Relaxed structures: SnGe2SeTe2

Films of SnGe2SeTe2 with (11-20) faces were cut to different thicknesses. Each has the bulk's composition, and bare surfaces. The in-plane lattice was held at the bulk's, and all atoms relaxed.

SnGe2SeTe2 (P3m1), relaxed in PBEsol (Quantum ESPRESSO):
{"group": "P3m1", "cell": {"a": 4.173, "c": 10.448}, "sites": [["Ge", "1a", 0, 0, 0.9962], ["Ge", "1c", "2/3", "1/3", 0.328], ["Se", "1a", 0, 0, 0.4983], ["Sn", "1b", "1/3", "2/3", 0.6419], ["Te", "1b", "1/3", "2/3", 0.1836], ["Te", "1c", "2/3", "1/3", 0.852]]}

The (11-20) surface of SnGe2SeTe2 (P3m1), 4.2 Å film, relaxed in PBEsol (Quantum ESPRESSO):
12
Lattice="10.444 0 0 0 7.2278 0 0 0 15.0883" pbc="T T F"
Te 8.586 1.199 6.41
Te 1.658 5.905 6.442
Sn 3.609 1.296 6.625
Se 5.304 3.562 6.773
Ge 6.993 6.077 6.767
Ge 10.404 3.644 6.952
Ge 10.404 0.03 8.136
Ge 6.993 2.463 8.321
Se 5.304 7.176 8.315
Sn 3.609 4.91 8.464
Te 1.658 2.291 8.646
Te 8.586 4.813 8.678

The (11-20) surface of SnGe2SeTe2 (P3m1), 6.3 Å film, relaxed in PBEsol (Quantum ESPRESSO):
18
Lattice="10.444 0 0 0 7.2278 0 0 0 17.1767" pbc="T T F"
Sn 3.828 1.334 6.517
Te 1.502 5.916 6.506
Te 8.555 1.1 6.572
Se 5.229 3.475 6.675
Ge 7.006 6.285 6.731
Ge 0.115 3.776 6.75
Te 1.73 2.237 8.588
Ge 6.855 2.407 8.588
Sn 3.545 4.758 8.588
Te 8.585 4.764 8.588
Ge 10.311 7.15 8.588
Se 5.281 7.192 8.588
Ge 0.115 3.776 10.426
Ge 7.006 6.285 10.446
Se 5.229 3.475 10.502
Te 8.555 1.1 10.605
Sn 3.828 1.334 10.66
Te 1.502 5.916 10.67

The (11-20) surface of SnGe2SeTe2 (P3m1), 8.4 Å film, relaxed in PBEsol (Quantum ESPRESSO):
24
Lattice="10.444 0 0 0 7.2278 0 0 0 19.265" pbc="T T F"
Te 8.56 1.148 6.423
Te 1.602 5.933 6.356
Se 5.305 3.518 6.589
Sn 3.717 1.282 6.66
Ge 10.435 3.721 6.795
Ge 6.971 6.145 6.85
Ge 10.409 0.021 8.181
Ge 6.955 2.465 8.28
Sn 3.612 4.855 8.326
Se 5.3 7.181 8.533
Te 1.614 2.338 8.563
Te 8.628 4.762 8.633
Te 8.628 1.148 10.632
Se 5.3 3.567 10.732
Te 1.614 5.951 10.702
Sn 3.612 1.241 10.939
Ge 6.955 6.079 10.985
Ge 10.409 3.635 11.084
Ge 6.971 2.531 12.415
Ge 10.435 0.107 12.47
Sn 3.717 4.896 12.605
Se 5.305 7.132 12.676
Te 8.56 4.762 12.842
Te 1.602 2.319 12.909
